Crystal record: Mg2CdZnO4 (P4mm)

The starting structure is that of Mg3ZnO4 (P4/mmm), with 1/3 of the Mg replaced by Cd in one ordered arrangement.

Method
We optimised the atoms and lattice with plane-wave PBEsol in VASP, keeping the symmetry. For comparison we relaxed it with the machine-learned potential MACE-MPA-0.

Structure
Tetragonal, P4mm (No. 99), with a = 3.107 Å, c = 8.784 Å
O 1a (0, 0, 0.251), 1b (1/2, 1/2, 0.017), 1a (0, 0, 0.741), 1b (1/2, 1/2, 0.482)
Mg 1a (0, 0, 0.491), 1b (1/2, 1/2, 0.251)
Zn 1a (0, 0, 0.015)
Cd 1b (1/2, 1/2, 0.752)

Mg has 6 O at 2.03 to 2.20 Å; Zn has 6 O at 2.07 to 2.41 Å; Cd has 6 O at 2.20 to 2.37 Å.

Stability
At 0 K, PBEsol finds no imaginary vibration at the zone centre.

Properties
Band gap (eV): PBEsol gives 0.60
Formation energy (eV/atom): PBEsol gives −1.946, MACE-MPA-0 gives −1.992
Volume per atom (Å³): PBEsol gives 10.60, MACE-MPA-0 gives 11.10
Mean static permittivity: PBEsol gives 24.2
Bulk modulus (GPa): PBEsol gives 156, MACE-MPA-0 gives 120
Harmonic-mean electron mass (m_e): PBEsol gives 0.244
Harmonic-mean hole mass (m_e): PBEsol gives 0.68
Mean electronic permittivity: PBEsol gives 4.55
Shear modulus (GPa): PBEsol gives 70, MACE-MPA-0 gives 48
Highest TO phonon at Γ (cm⁻¹): PBEsol gives 566, MACE-MPA-0 gives 531

In PBEsol the gap is indirect; the valence edge is mainly O p and Cd d.

Computing times, on virtual CPUs of a shared server
Method | k-points | One run
PBEsol (VASP) | 9×9×3 | 44 s on 1 CPU
MACE-MPA-0 | n/a | under 1 s on 1 CPU
One run is the wall time to compute the 8-atom cell from scratch, at fixed geometry with those k-points, plus any analysis of its bands, orbitals and charges, which differs between methods.